Computed properties of CsRbPt3S4 (Fmm2)

CsRbPt3S4 was derived from Cs2Pt3S4 (Fmmm) by replacing 50% of the Cs by Rb in an ordered pattern.

How was it computed?
PBEsol: plane-wave DFT (VASP), gave the structure
PBE0@PBE: hybrid DFT (GPAW), at the PBEsol geometry
PET-OMat-S: machine-learned potential, relaxed for itself

Computing times, on virtual CPUs of a shared server
Method | k-points | One run
PBEsol (VASP) | 5×5×5 | not given
r2SCAN (Quantum ESPRESSO) | 5×5×5 | 9.6 min on 8 CPUs
PBE0@PBE (GPAW) | 3×3×3 | not given
PET-OMat-S | n/a | under 1 s on 1 CPU
One run is the wall time to compute the 9-atom cell from scratch, at fixed geometry with those k-points, plus any analysis of its bands, orbitals and charges, which differs between methods.

The PBE0@PBE k-mesh misses a band edge, which was reached by a step of 0.20 eV along the PBEsol bands. Spin-orbit coupling is left out of the properties listed below, though the crystal holds Pt. The formation energy's elemental references include the S8 molecule.

Where are the atoms?
The crystal is orthorhombic (Fmm2). Its primitive cell in fractional coordinates:
a, b, c = 8.581, 7.371, 6.308 Å; α, β, γ = 77.27°, 56.91°, 45.81°
S 0.0581 0.7237 0.2763
S 0.7237 0.0581 0.9419
S 0.9425 0.2806 0.7194
S 0.2806 0.9425 0.0575
Rb 0.647 0.647 0.353
Cs 0.344 0.344 0.656
Pt 0.5011 0.5011 0.9989
Pt 0.002 0.002 0.998
Pt 0.0011 0.0011 0.4989

What does the calculation predict?
Property | PBEsol | PBE0@PBE | PET-OMat-S
Band gap (eV) | 1.45 | 3.31 | n/a
Formation energy (eV/atom) | −0.760 | n/a | −0.735
Volume per atom (Å³) | 25.67 | n/a | 27.66
Mean static permittivity | 10.2 | n/a | n/a
Bulk modulus (GPa) | 24 | n/a | 20

In PBEsol the gap is indirect; the valence edge is mainly Pt d and S p; the conduction edge is mainly Pt d and S p. RPBE in the program GPAW disagrees on the volume per atom, giving 30.47 Å³.

What is known of its stability?
At 0 K, PBEsol finds no imaginary vibration at the zone centre, though PET-OMat-S finds a vibration that is very soft or unstable.